Relaxed structures: SrCaO4

In SrCaO4, every Ca atom was replaced by Mg or Ba. Each began in the structure of SrCaO4, and the atoms and the lattice relaxed within its symmetry.

SrCaO4 (C2), relaxed in PBEsol (our DFT code):
{"group": "C2", "cell": {"a": 6.954, "b": 3.719, "c": 7.149, "beta": 118.09}, "sites": [["Ca", "2b", 0, 0.2971, 0.5], ["O", "4c", 0.2317, 0.9997, 0.8205], ["O", "4c", 0.2495, 0.7972, 0.6504], ["Sr", "2a", 0, 0.0012, 0]]}

SrCaO4 (C2), relaxed in vdW-DF2 (VASP):
{"group": "C2", "cell": {"a": 7.138, "b": 3.838, "c": 7.372, "beta": 117.86}, "sites": [["Ca", "2b", 0, 0.2937, 0.5], ["O", "4c", 0.2337, 0.006, 0.8221], ["O", "4c", 0.248, 0.7915, 0.6473], ["Sr", "2a", 0, 0.0033, 0]]}

SrCaO4 (C2), relaxed in WC (SIESTA):
{"group": "C2", "cell": {"a": 6.999, "b": 3.732, "c": 7.147, "beta": 118.07}, "sites": [["Ca", "2b", 0, 0.3002, 0.5], ["O", "4c", 0.2324, 0.0008, 0.8214], ["O", "4c", 0.2487, 0.7959, 0.6482], ["Sr", "2a", 0, 0.9984, 0]]}

SrMgO4 (C2), relaxed in vdW-DF2 (VASP):
{"group": "C2", "cell": {"a": 6.698, "b": 3.873, "c": 6.816, "beta": 117.17}, "sites": [["Mg", "2b", 0, 0.3328, 0.5], ["O", "4c", 0.2228, 0.0276, 0.7828], ["O", "4c", 0.2475, 0.748, 0.6272], ["Sr", "2a", 0, 0.008, 0]]}

SrMgO4 (C2), relaxed in WC (SIESTA):
{"group": "C2", "cell": {"a": 6.644, "b": 3.736, "c": 6.688, "beta": 117.5}, "sites": [["Mg", "2b", 0, 0.3269, 0.5], ["O", "4c", 0.2247, 0.0195, 0.7905], ["O", "4c", 0.2447, 0.7596, 0.6272], ["Sr", "2a", 0, 0.007, 0]]}

SrBaO4 (C2/m), unstable to distortion according to a learned potential, relaxed in vdW-DF2 (VASP):
{"group": "C2/m", "cell": {"a": 7.981, "b": 3.745, "c": 7.545, "beta": 118.6}, "sites": [["Ba", "2d", 0, 0.5, 0.5], ["O", "4i", 0.1098, 0, 0.8248], ["O", "4i", 0.1129, 0, 0.2955], ["Sr", "2b", 0, 0.5, 0]]}

SrBaO4 (C2/m), unstable to distortion according to a learned potential, relaxed in WC (SIESTA):
{"group": "C2/m", "cell": {"a": 7.709, "b": 3.639, "c": 7.336, "beta": 118.86}, "sites": [["Ba", "2d", 0, 0.5, 0.5], ["O", "4i", 0.1094, 0, 0.8236], ["O", "4i", 0.1124, 0, 0.2947], ["Sr", "2b", 0, 0.5, 0]]}

SrBaO4 (C2), held on the lattice of SrCaO4, relaxed in PBEsol (our DFT code):
{"group": "C2", "cell": {"a": 6.953, "b": 3.72, "c": 7.148, "beta": 118.07}, "sites": [["Ba", "2b", 0, 0.4423, 0.5], ["O", "4c", 0.1663, 0.3459, 0.2654], ["O", "4c", 0.1736, 0.9594, 0.7969], ["Sr", "2a", 0, 0.8392, 0]]}

SrBaO4 (C2), held on the lattice of SrCaO4, relaxed in vdW-DF2 (VASP):
{"group": "C2", "cell": {"a": 7.139, "b": 3.838, "c": 7.373, "beta": 117.86}, "sites": [["Ba", "2b", 0, 0.4605, 0.5], ["O", "4c", 0.1603, 0.3282, 0.2577], ["O", "4c", 0.1686, 0.9749, 0.7904], ["Sr", "2a", 0, 0.8255, 0]]}

SrBaO4 (C2), held on the lattice of SrCaO4, relaxed in WC (SIESTA):
{"group": "C2", "cell": {"a": 6.998, "b": 3.733, "c": 7.146, "beta": 118.05}, "sites": [["Ba", "2b", 0, 0.4513, 0.5], ["O", "4c", 0.1636, 0.3375, 0.2623], ["O", "4c", 0.1725, 0.9661, 0.7948], ["Sr", "2a", 0, 0.8337, 0]]}
